Relaxed structures: YSc2N3

In YSc2N3, one N atom in 15 (next to 5 Sc and 1 Y) was replaced by C or O. All runs used one cell of 30 atoms, in which the atoms and the lattice relaxed.

YSc2N3 (I4/mmm), relaxed in r2SCAN (VASP):
{"group": "I4/mmm", "cell": {"a": 3.302, "c": 13.907}, "sites": [["N", "2b", 0, 0, 0.5], ["N", "4e", 0, 0, 0.1724], ["Sc", "4e", 0, 0, 0.329], ["Y", "2a", 0, 0, 0]]}

C substituting for N (next to 5 Sc and 1 Y) in YSc2N3 (I4/mmm), 1 in 15, spin-polarized, relaxed in r2SCAN (VASP):
{"group": "I4", "cell": {"a": 7.411, "c": 13.906}, "sites": [["C", "2a", 0, 0, 0.6296], ["N", "2a", 0, 0, 0.3039], ["N", "2a", 0, 0, 0.9714], ["N", "8c", 0.0969, 0.2976, 0.1277], ["N", "8c", 0.0998, 0.3001, 0.4722], ["N", "8c", 0.1002, 0.3008, 0.8025], ["Sc", "2a", 0, 0, 0.1272], ["Sc", "2a", 0, 0, 0.4669], ["Sc", "8c", 0.1012, 0.3011, 0.97], ["Sc", "8c", 0.1026, 0.304, 0.6281], ["Y", "2a", 0, 0, 0.8018], ["Y", "8c", 0.1009, 0.3004, 0.2994]]}

C substituting for N (next to 5 Sc and 1 Y) in YSc2N3 (I4/mmm), 1 in 15, spin-polarized, relaxed in PBEsol (VASP):
{"group": "I4", "cell": {"a": 7.331, "c": 13.856}, "sites": [["C", "2a", 0, 0, 0.6289], ["N", "2a", 0, 0, 0.3027], ["N", "2a", 0, 0, 0.9727], ["N", "8c", 0.0977, 0.299, 0.1279], ["N", "8c", 0.1001, 0.3007, 0.4719], ["N", "8c", 0.1003, 0.3011, 0.8045], ["Sc", "2a", 0, 0, 0.1274], ["Sc", "2a", 0, 0, 0.4671], ["Sc", "8c", 0.1007, 0.301, 0.9692], ["Sc", "8c", 0.1011, 0.3022, 0.6273], ["Y", "2a", 0, 0, 0.8018], ["Y", "8c", 0.1009, 0.3005, 0.2991]]}

C substituting for N (next to 5 Sc and 1 Y) in YSc2N3 (I4/mmm), 1 in 15, spin-polarized, relaxed in LDA (Quantum ESPRESSO):
{"group": "I4", "cell": {"a": 7.266, "c": 13.743}, "sites": [["C", "2a", 0, 0, 0.0288], ["N", "2a", 0, 0, 0.3729], ["N", "2a", 0, 0, 0.7036], ["N", "8c", 0.0977, 0.299, 0.5277], ["N", "8c", 0.1001, 0.3007, 0.8721], ["N", "8c", 0.1003, 0.3011, 0.2055], ["Sc", "2a", 0, 0, 0.5269], ["Sc", "2a", 0, 0, 0.8667], ["Sc", "8c", 0.1007, 0.301, 0.3689], ["Sc", "8c", 0.1012, 0.3024, 0.0268], ["Y", "2a", 0, 0, 0.2017], ["Y", "8c", 0.1009, 0.3005, 0.6988]]}

O substituting for N (next to 5 Sc and 1 Y) in YSc2N3 (I4/mmm), 1 in 15, relaxed in r2SCAN (VASP):
{"group": "I4", "cell": {"a": 7.377, "c": 13.872}, "sites": [["N", "2a", 0, 0, 0.3033], ["N", "2a", 0, 0, 0.9714], ["N", "8c", 0.0994, 0.3005, 0.1279], ["N", "8c", 0.0996, 0.2983, 0.4731], ["N", "8c", 0.0999, 0.2992, 0.798], ["O", "2a", 0, 0, 0.6281], ["Sc", "2a", 0, 0, 0.1285], ["Sc", "2a", 0, 0, 0.4684], ["Sc", "8c", 0.1015, 0.3001, 0.9708], ["Sc", "8c", 0.1032, 0.307, 0.6297], ["Y", "2a", 0, 0, 0.801], ["Y", "8c", 0.1002, 0.3001, 0.3004]]}

O substituting for N (next to 5 Sc and 1 Y) in YSc2N3 (I4/mmm), 1 in 15, relaxed in PBEsol (VASP):
{"group": "I4", "cell": {"a": 7.317, "c": 13.754}, "sites": [["N", "2a", 0, 0, 0.3031], ["N", "2a", 0, 0, 0.9712], ["N", "8c", 0.0994, 0.3004, 0.128], ["N", "8c", 0.0996, 0.2984, 0.473], ["N", "8c", 0.0999, 0.2993, 0.798], ["O", "2a", 0, 0, 0.6281], ["Sc", "2a", 0, 0, 0.1289], ["Sc", "2a", 0, 0, 0.4685], ["Sc", "8c", 0.1013, 0.3, 0.9706], ["Sc", "8c", 0.1031, 0.3068, 0.6299], ["Y", "2a", 0, 0, 0.8008], ["Y", "8c", 0.1002, 0.3, 0.3005]]}

O substituting for N (next to 5 Sc and 1 Y) in YSc2N3 (I4/mmm), 1 in 15, relaxed in LDA (Quantum ESPRESSO):
{"group": "I4", "cell": {"a": 7.252, "c": 13.632}, "sites": [["N", "2a", 0, 0, 0.3031], ["N", "2a", 0, 0, 0.9714], ["N", "8c", 0.0995, 0.3004, 0.1278], ["N", "8c", 0.0996, 0.2985, 0.4732], ["N", "8c", 0.0999, 0.2993, 0.7978], ["O", "2a", 0, 0, 0.6278], ["Sc", "2a", 0, 0, 0.129], ["Sc", "2a", 0, 0, 0.4688], ["Sc", "8c", 0.1012, 0.3, 0.9707], ["Sc", "8c", 0.1029, 0.3064, 0.6299], ["Y", "2a", 0, 0, 0.8006], ["Y", "8c", 0.1001, 0.3, 0.3005]]}
